Relaxed structures: Hf6C5

The amount of Cl in Hf6C5 was varied, by putting it in place of one C atom (site 1 of 3) in cells of 33 and 11 atoms. In each cell the atoms and the lattice relaxed.

Cl substituting for C (site 1 of 3) in Hf6C5 (C2/m), 6.67% Cl, relaxed in PBEsol (VASP):
{"group": "C2/m", "cell": {"a": 10.859, "b": 9.854, "c": 9.254, "beta": 115.23}, "sites": [["C", "4g", 0, 0.1668, 0], ["C", "4h", 0, 0.1677, 0.5], ["C", "4i", 0.166, 0, 0.8333], ["C", "8j", 0.165, 0.3357, 0.3334], ["C", "8j", 0.1662, 0.3327, 0.8329], ["Cl", "2d", 0, 0.5, 0.5], ["Hf", "4i", 0.0009, 0.5, 0.7668], ["Hf", "4i", 0.1661, 0, 0.5951], ["Hf", "4i", 0.1667, 0, 0.0729], ["Hf", "8j", 0.0057, 0.174, 0.7568], ["Hf", "8j", 0.1707, 0.3147, 0.5837], ["Hf", "8j", 0.1719, 0.3257, 0.0873]]}

Cl substituting for C (site 1 of 3) in Hf6C5 (C2/m), 20% Cl, relaxed in PBEsol (VASP):
{"group": "C2/m", "cell": {"a": 5.692, "b": 10.09, "c": 5.691, "beta": 109.2}, "sites": [["C", "4g", 0, 0.3397, 0], ["C", "4h", 0, 0.1644, 0.5], ["Cl", "2d", 0, 0.5, 0.5], ["Hf", "4i", 0.2288, 0, 0.7715], ["Hf", "8j", 0.2476, 0.1879, 0.2448]]}
